Relaxed structures: LaYRu2Si2

In LaYRu2Si2, every La atom was replaced by Ca, Sr or Lu. Each began in the structure of LaYRu2Si2, and the atoms and the lattice relaxed within its symmetry.

LaYRu2Si2 (P4mm), relaxed in optB86b-vdW (VASP):
{"group": "P4mm", "cell": {"a": 4.22, "c": 6.775}, "sites": [["La", "1a", 0, 0, 0], ["Ru", "2c", 0, 0.5, 0.6635], ["Si", "1a", 0, 0, 0.4871], ["Si", "1b", 0.5, 0.5, 0.8453], ["Y", "1b", 0.5, 0.5, 0.3603]]}

LaYRu2Si2 (P4mm), relaxed in BEEF-vdW (VASP):
{"group": "P4mm", "cell": {"a": 4.244, "c": 6.821}, "sites": [["La", "1a", 0, 0, 0.0004], ["Ru", "2c", 0, 0.5, 0.6634], ["Si", "1a", 0, 0, 0.488], ["Si", "1b", 0.5, 0.5, 0.8441], ["Y", "1b", 0.5, 0.5, 0.3604]]}

LaYRu2Si2 (P4mm), relaxed in r2SCAN+SOC (our DFT code):
{"group": "P4mm", "cell": {"a": 4.23, "c": 6.853}, "sites": [["La", "1a", 0, 0, 0.9975], ["Ru", "2c", 0, 0.5, 0.6628], ["Si", "1a", 0, 0, 0.492], ["Si", "1b", 0.5, 0.5, 0.8383], ["Y", "1b", 0.5, 0.5, 0.3664]]}

LaYRu2Si2 (P4mm), relaxed in rev-vdW-DF2 (CP2K):
{"group": "P4mm", "cell": {"a": 4.229, "c": 6.834}, "sites": [["La", "1a", 0, 0, 0.002], ["Ru", "2c", 0, 0.5, 0.6626], ["Si", "1a", 0, 0, 0.4874], ["Si", "1b", 0.5, 0.5, 0.8431], ["Y", "1b", 0.5, 0.5, 0.362]]}

CaYRu2Si2 (P4mm), relaxed in PBEsol (our DFT code):
{"group": "P4mm", "cell": {"a": 4.204, "c": 6.486}, "sites": [["Ca", "1a", 0, 0, 0.997], ["Ru", "2c", 0, 0.5, 0.6667], ["Si", "1a", 0, 0, 0.4872], ["Si", "1b", 0.5, 0.5, 0.8483], ["Y", "1b", 0.5, 0.5, 0.3539]]}

CaYRu2Si2 (P4mm), relaxed in BEEF-vdW (VASP):
{"group": "P4mm", "cell": {"a": 4.259, "c": 6.517}, "sites": [["Ca", "1a", 0, 0, 0.9975], ["Ru", "2c", 0, 0.5, 0.6668], ["Si", "1a", 0, 0, 0.485], ["Si", "1b", 0.5, 0.5, 0.8503], ["Y", "1b", 0.5, 0.5, 0.3533]]}

CaYRu2Si2 (P4mm), relaxed in r2SCAN+SOC (our DFT code):
{"group": "P4mm", "cell": {"a": 4.239, "c": 6.516}, "sites": [["Ca", "1a", 0, 0, 0.9948], ["Ru", "2c", 0, 0.5, 0.6668], ["Si", "1a", 0, 0, 0.489], ["Si", "1b", 0.5, 0.5, 0.8464], ["Y", "1b", 0.5, 0.5, 0.3561]]}

CaYRu2Si2 (P4mm), relaxed in HSE06 (our DFT code):
{"group": "P4mm", "cell": {"a": 4.226, "c": 6.528}, "sites": [["Ca", "1a", 0, 0, 0.9955], ["Ru", "2c", 0, 0.5, 0.667], ["Si", "1a", 0, 0, 0.4928], ["Si", "1b", 0.5, 0.5, 0.8417], ["Y", "1b", 0.5, 0.5, 0.3558]]}

SrYRu2Si2 (P4mm), relaxed in PBEsol (our DFT code):
{"group": "P4mm", "cell": {"a": 4.198, "c": 7.063}, "sites": [["Ru", "2c", 0, 0.5, 0.6588], ["Si", "1a", 0, 0, 0.4955], ["Si", "1b", 0.5, 0.5, 0.825], ["Sr", "1a", 0, 0, 0.0051], ["Y", "1b", 0.5, 0.5, 0.3765]]}

SrYRu2Si2 (P4mm), relaxed in BEEF-vdW (VASP):
{"group": "P4mm", "cell": {"a": 4.254, "c": 7.108}, "sites": [["Ru", "2c", 0, 0.5, 0.6588], ["Si", "1a", 0, 0, 0.4934], ["Si", "1b", 0.5, 0.5, 0.8263], ["Sr", "1a", 0, 0, 0.0058], ["Y", "1b", 0.5, 0.5, 0.3766]]}

SrYRu2Si2 (P4mm), relaxed in r2SCAN+SOC (our DFT code):
{"group": "P4mm", "cell": {"a": 4.226, "c": 7.226}, "sites": [["Ru", "2c", 0, 0.5, 0.6583], ["Si", "1a", 0, 0, 0.4991], ["Si", "1b", 0.5, 0.5, 0.8187], ["Sr", "1a", 0, 0, 0.0022], ["Y", "1b", 0.5, 0.5, 0.3831]]}

SrYRu2Si2 (P4mm), relaxed in HSE06 (our DFT code):
{"group": "P4mm", "cell": {"a": 4.206, "c": 7.346}, "sites": [["Ru", "2c", 0, 0.5, 0.6582], ["Si", "1a", 0, 0, 0.5053], ["Si", "1b", 0.5, 0.5, 0.8116], ["Sr", "1a", 0, 0, 0.0005], ["Y", "1b", 0.5, 0.5, 0.3861]]}

LuYRu2Si2 (P4mm), relaxed in PBEsol (our DFT code):
{"group": "P4mm", "cell": {"a": 4.15, "c": 6.379}, "sites": [["Lu", "1a", 0, 0, 0.9872], ["Ru", "2c", 0, 0.5, 0.6733], ["Si", "1a", 0, 0, 0.4773], ["Si", "1b", 0.5, 0.5, 0.8642], ["Y", "1b", 0.5, 0.5, 0.3444]]}

LuYRu2Si2 (P4mm), relaxed in optB86b-vdW (VASP):
{"group": "P4mm", "cell": {"a": 4.18, "c": 6.383}, "sites": [["Lu", "1a", 0, 0, 0.9872], ["Ru", "2c", 0, 0.5, 0.6733], ["Si", "1a", 0, 0, 0.4747], ["Si", "1b", 0.5, 0.5, 0.8665], ["Y", "1b", 0.5, 0.5, 0.3448]]}

LuYRu2Si2 (P4mm), relaxed in BEEF-vdW (VASP):
{"group": "P4mm", "cell": {"a": 4.201, "c": 6.425}, "sites": [["Lu", "1a", 0, 0, 0.9891], ["Ru", "2c", 0, 0.5, 0.673], ["Si", "1a", 0, 0, 0.4758], ["Si", "1b", 0.5, 0.5, 0.865], ["Y", "1b", 0.5, 0.5, 0.3439]]}

LuYRu2Si2 (P4mm), relaxed in r2SCAN+SOC (our DFT code):
{"group": "P4mm", "cell": {"a": 4.189, "c": 6.39}, "sites": [["Lu", "1a", 0, 0, 0.9838], ["Ru", "2c", 0, 0.5, 0.674], ["Si", "1a", 0, 0, 0.4793], ["Si", "1b", 0.5, 0.5, 0.8626], ["Y", "1b", 0.5, 0.5, 0.3462]]}

LuYRu2Si2 (P4mm), relaxed in MS-B86bl (VASP):
{"group": "P4mm", "cell": {"a": 4.184, "c": 6.429}, "sites": [["Lu", "1a", 0, 0, 0.9826], ["Ru", "2c", 0, 0.5, 0.6741], ["Si", "1a", 0, 0, 0.4798], ["Si", "1b", 0.5, 0.5, 0.8636], ["Y", "1b", 0.5, 0.5, 0.3457]]}

LuYRu2Si2 (P4mm), relaxed in HSE06 (our DFT code):
{"group": "P4mm", "cell": {"a": 4.184, "c": 6.407}, "sites": [["Lu", "1a", 0, 0, 0.9845], ["Ru", "2c", 0, 0.5, 0.6731], ["Si", "1a", 0, 0, 0.4834], ["Si", "1b", 0.5, 0.5, 0.8577], ["Y", "1b", 0.5, 0.5, 0.348]]}

SrYRu2Si2 (P4mm), held on the lattice of LaYRu2Si2, relaxed in r2SCAN (our DFT code):
{"group": "P4mm", "cell": {"a": 4.23, "c": 6.858}, "sites": [["Ru", "2c", 0, 0.5, 0.6591], ["Si", "1a", 0, 0, 0.4935], ["Si", "1b", 0.5, 0.5, 0.8309], ["Sr", "1a", 0, 0, 0.0059], ["Y", "1b", 0.5, 0.5, 0.3713]]}

SrYRu2Si2 (P4mm), held on the lattice of LaYRu2Si2, relaxed in PBEsol (our DFT code):
{"group": "P4mm", "cell": {"a": 4.187, "c": 6.781}, "sites": [["Ru", "2c", 0, 0.5, 0.6597], ["Si", "1a", 0, 0, 0.4911], ["Si", "1b", 0.5, 0.5, 0.8351], ["Sr", "1a", 0, 0, 0.008], ["Y", "1b", 0.5, 0.5, 0.3662]]}

SrYRu2Si2 (P4mm), held on the lattice of LaYRu2Si2, relaxed in BEEF-vdW (VASP):
{"group": "P4mm", "cell": {"a": 4.244, "c": 6.821}, "sites": [["Ru", "2c", 0, 0.5, 0.6596], ["Si", "1a", 0, 0, 0.4894], ["Si", "1b", 0.5, 0.5, 0.8365], ["Sr", "1a", 0, 0, 0.0086], ["Y", "1b", 0.5, 0.5, 0.366]]}

SrYRu2Si2 (P4mm), held on the lattice of LaYRu2Si2, relaxed in r2SCAN+SOC (our DFT code):
{"group": "P4mm", "cell": {"a": 4.23, "c": 6.853}, "sites": [["Ru", "2c", 0, 0.5, 0.6591], ["Si", "1a", 0, 0, 0.4933], ["Si", "1b", 0.5, 0.5, 0.8311], ["Sr", "1a", 0, 0, 0.006], ["Y", "1b", 0.5, 0.5, 0.3712]]}

SrYRu2Si2 (P4mm), held on the lattice of LaYRu2Si2, relaxed in HSE06 (our DFT code):
{"group": "P4mm", "cell": {"a": 4.218, "c": 6.843}, "sites": [["Ru", "2c", 0, 0.5, 0.6589], ["Si", "1a", 0, 0, 0.4972], ["Si", "1b", 0.5, 0.5, 0.828], ["Sr", "1a", 0, 0, 0.0059], ["Y", "1b", 0.5, 0.5, 0.371]]}
